Relaxed structures: HfTiN2

In HfTiN2, one Ti atom in 8 was replaced by V, Zr or Pb. All runs used one cell of 32 atoms, in which the atoms and the lattice relaxed.

HfTiN2 (Pmmn), relaxed in r2SCAN:
{"group": "Pmmn", "origin": 2, "cell": {"a": 3.052, "b": 5.286, "c": 5.251}, "sites": [["Hf", "2b", 0.25, 0.75, 0.9146], ["N", "4e", 0.25, 0.5021, 0.2594], ["Ti", "2a", 0.25, 0.25, 0.5835]]}

V substituting for Ti in HfTiN2 (Pmmn), 1 in 8, relaxed in r2SCAN:
{"group": "Fmm2", "cell": {"a": 10.58, "b": 12.172, "c": 10.464}, "sites": [["Hf", "8b", 0.25, 0.25, 0.1678], ["Hf", "8c", 0, 0.1242, 0.0835], ["Hf", "8c", 0, 0.1244, 0.5803], ["Hf", "8d", 0.2497, 0, 0.6681], ["N", "8d", 0.1259, 0, 0.9958], ["N", "8d", 0.1262, 0, 0.4933], ["N", "16e", 0.1236, 0.1241, 0.2556], ["N", "16e", 0.1237, 0.1253, 0.7543], ["N", "16e", 0.126, 0.25, 0.4955], ["Ti", "4a", 0, 0, 0.8326], ["Ti", "8c", 0, 0.2487, 0.3338], ["Ti", "16e", 0.2492, 0.1249, 0.9169], ["V", "4a", 0, 0, 0.3323]]}

V substituting for Ti in HfTiN2 (Pmmn), 1 in 8, relaxed in PBE:
{"group": "Fmm2", "cell": {"a": 10.618, "b": 12.231, "c": 10.511}, "sites": [["Hf", "8b", 0.25, 0.25, 0.1681], ["Hf", "8c", 0, 0.1243, 0.0832], ["Hf", "8c", 0, 0.1245, 0.5803], ["Hf", "8d", 0.2497, 0, 0.6682], ["N", "8d", 0.126, 0, 0.4929], ["N", "8d", 0.1262, 0, 0.9956], ["N", "16e", 0.1232, 0.1239, 0.2559], ["N", "16e", 0.1235, 0.1253, 0.7545], ["N", "16e", 0.1262, 0.25, 0.4954], ["Ti", "4a", 0, 0, 0.833], ["Ti", "8c", 0, 0.2489, 0.334], ["Ti", "16e", 0.2493, 0.125, 0.9166], ["V", "4a", 0, 0, 0.3327]]}

Zr substituting for Ti in HfTiN2 (Pmmn), 1 in 8, relaxed in r2SCAN:
{"group": "Fmm2", "cell": {"a": 10.625, "b": 12.264, "c": 10.57}, "sites": [["Hf", "8b", 0.25, 0.25, 0.1672], ["Hf", "8c", 0, 0.1257, 0.0802], ["Hf", "8c", 0, 0.126, 0.5846], ["Hf", "8d", 0.2493, 0, 0.6675], ["N", "8d", 0.1259, 0, 0.9951], ["N", "8d", 0.1279, 0, 0.5003], ["N", "16e", 0.1239, 0.1247, 0.7547], ["N", "16e", 0.1259, 0.1277, 0.2524], ["N", "16e", 0.1262, 0.2499, 0.4952], ["Ti", "4a", 0, 0, 0.8339], ["Ti", "8c", 0, 0.2481, 0.8329], ["Ti", "16e", 0.2486, 0.1255, 0.9168], ["Zr", "4a", 0, 0, 0.334]]}

Zr substituting for Ti in HfTiN2 (Pmmn), 1 in 8, relaxed in PBE:
{"group": "Fmm2", "cell": {"a": 10.665, "b": 12.32, "c": 10.616}, "sites": [["Hf", "8b", 0.25, 0.25, 0.1673], ["Hf", "8c", 0, 0.1256, 0.0801], ["Hf", "8c", 0, 0.1259, 0.5844], ["Hf", "8d", 0.2493, 0, 0.6677], ["N", "8d", 0.1261, 0, 0.995], ["N", "8d", 0.1281, 0, 0.5001], ["N", "16e", 0.1237, 0.1248, 0.755], ["N", "16e", 0.1257, 0.1277, 0.2525], ["N", "16e", 0.1263, 0.2499, 0.495], ["Ti", "4a", 0, 0, 0.8342], ["Ti", "8c", 0, 0.2482, 0.8333], ["Ti", "16e", 0.2487, 0.1255, 0.9165], ["Zr", "4a", 0, 0, 0.3342]]}

Pb substituting for Ti in HfTiN2 (Pmmn), 1 in 8, relaxed in r2SCAN:
{"group": "Fmm2", "cell": {"a": 10.751, "b": 12.391, "c": 10.625}, "sites": [["Hf", "8b", 0.25, 0.25, 0.1605], ["Hf", "8c", 0, 0.1233, 0.5846], ["Hf", "8c", 0, 0.1279, 0.0806], ["Hf", "8d", 0.2482, 0, 0.1749], ["N", "8d", 0.1239, 0, 0.9995], ["N", "8d", 0.1359, 0, 0.514], ["N", "16e", 0.1235, 0.1249, 0.7542], ["N", "16e", 0.125, 0.2478, 0.4923], ["N", "16e", 0.1308, 0.1391, 0.2473], ["Pb", "4a", 0, 0, 0.3331], ["Ti", "4a", 0, 0, 0.8351], ["Ti", "8c", 0, 0.2459, 0.8304], ["Ti", "16e", 0.2462, 0.1222, 0.9169]]}

Pb substituting for Ti in HfTiN2 (Pmmn), 1 in 8, relaxed in PBE:
{"group": "Fmm2", "cell": {"a": 10.785, "b": 12.456, "c": 10.683}, "sites": [["Hf", "8b", 0.25, 0.25, 0.1611], ["Hf", "8c", 0, 0.1234, 0.5846], ["Hf", "8c", 0, 0.1278, 0.0803], ["Hf", "8d", 0.2478, 0, 0.1743], ["N", "8d", 0.1241, 0, 0.9988], ["N", "8d", 0.1364, 0, 0.5139], ["N", "16e", 0.1234, 0.1246, 0.7546], ["N", "16e", 0.1252, 0.2479, 0.4923], ["N", "16e", 0.1306, 0.1388, 0.2473], ["Pb", "4a", 0, 0, 0.334], ["Ti", "4a", 0, 0, 0.8354], ["Ti", "8c", 0, 0.2463, 0.8305], ["Ti", "16e", 0.2464, 0.1236, 0.9167]]}
